Computed properties of TaVIr10 (C2/m)

This crystal was modelled from VIr5 (Cmmm) by replacing 50% of the V by Ta in an ordered pattern.

Method
r2SCAN: meta-GGA DFT (our DFT code), gave the structure
HSE06: hybrid DFT (our DFT code), relaxed for itself
PBEsol: plane-wave DFT (our DFT code), relaxed for itself
PET-OMat-S: machine-learned potential, relaxed for itself

Computing times, on virtual CPUs of a shared AMD EPYC server
Method | k-points | One run
r2SCAN (our DFT code) | 6×6×5 | 1.8 min on 1 CPU
r2SCAN (VASP) | 6×6×5 | not given
PBEsol (our DFT code) | 6×6×5 | 64 s on 1 CPU
LAK (VASP) | 6×6×5 | not given
mBEEF (VASP) | 6×6×5 | not given
HSE06 (our DFT code) | 6×6×5 | 1.7 min on 8 CPUs
PET-OMat-S | n/a | under 1 s on 1 CPU
PBEsol+DMFT (w2dynamics) | 6×6×6 | not given
One run is the wall time to compute the 12-atom cell from scratch, at fixed geometry with those k-points, plus any analysis of its bands, orbitals and charges, which differs between methods. DMFT's k-points and times are for primitive cells, which can have fewer atoms, and one run covers its bands and all the iterations of its loop.

HSE06 tends to make a metal's bands too wide and its moments too large, so a GGA is often nearer to measurement. The density of states is a broadened average over interpolated bands, and can be 20% or more from the value at the Fermi level itself.

Structure
The crystal is monoclinic (C2/m). Its primitive cell in extended XYZ format, in Å:
12
Lattice="3.8557 0.0003 3.866 -3.8557 -0.0003 3.866 1.9275 -5.7631 0" pbc="T T T"
Ta 0 0 0
V 0 0 3.866
Ir 1.928 0 1.933
Ir -1.928 0 1.933
Ir -1.903 -1.881 3.866
Ir 1.896 -1.849 3.866
Ir 0.031 -3.914 3.866
Ir 3.83 -3.883 3.866
Ir 1.928 -3.845 1.953
Ir 1.928 -3.845 5.779
Ir -0.001 -1.918 5.779
Ir -0.001 -1.918 1.953

Properties
Property | r2SCAN | HSE06 | PBEsol | PET-OMat-S
Formation energy (eV/atom) | −0.393 | −0.450 | −0.360 | −0.361
Volume per atom (Å³) | 14.32 | 14.13 | 14.15 | 14.62
Bulk modulus (GPa) | n/a | n/a | 360 | 324
Density of states within 0.4 eV of E_F (states/eV per atom) | 0.66 | 0.48 | 0.71 | n/a
Shear modulus (GPa) | n/a | n/a | 224 | 193
Debye temperature from elasticity (K) | n/a | n/a | 445 | 416

It has no band gap in r2SCAN, and the states at the Fermi level are mainly Ir d. It has none in HSE06 either. Dynamical mean-field theory (PBEsol+DMFT in w2dynamics; U = 4.9 eV and J = 0.64 eV on V d) describes the paramagnet at 600 K. Such results depend on U and J. The paramagnet is a Fermi liquid. It has a mass enhancement of 1.0 and no large unscreened d moment.

Stability
At 0 K, r2SCAN finds no imaginary vibration at the zone centre. Its r2SCAN energy of mixing from VIr5 and TaIr5 in the Cmmm structure is +7 meV/atom.